Relaxed structures: LiAg2Cd

One point defect at a time was put into LiAg2Cd: Li-on-Cd antisite; Ag-on-Cd antisite. The perfect cell has 32 atoms. Its lattice was held, and the atoms relaxed.

A neutral Li-on-Cd antisite in LiAg2Cd (Fm-3m), 32-atom cell, relaxed in PBE (VASP):
{"group": "Fm-3m", "cell": {"a": 13.229}, "sites": [["Ag", "32f", 0.1199, 0.1199, 0.1199], ["Ag", "32f", 0.1246, 0.1246, 0.3754], ["Cd", "4b", 0, 0, 0.5], ["Cd", "24d", 0, 0.25, 0.25], ["Li", "4a", 0, 0, 0], ["Li", "8c", 0.25, 0.25, 0.25], ["Li", "24e", 0, 0, 0.252]]}

A neutral Ag-on-Cd antisite in LiAg2Cd (Fm-3m), 32-atom cell, relaxed in PBE (VASP):
{"group": "Fm-3m", "cell": {"a": 13.229}, "sites": [["Ag", "4a", 0, 0, 0], ["Ag", "32f", 0.1236, 0.1236, 0.1236], ["Ag", "32f", 0.1248, 0.1248, 0.3752], ["Cd", "4b", 0, 0, 0.5], ["Cd", "24d", 0, 0.25, 0.25], ["Li", "8c", 0.25, 0.25, 0.25], ["Li", "24e", 0, 0, 0.2491]]}
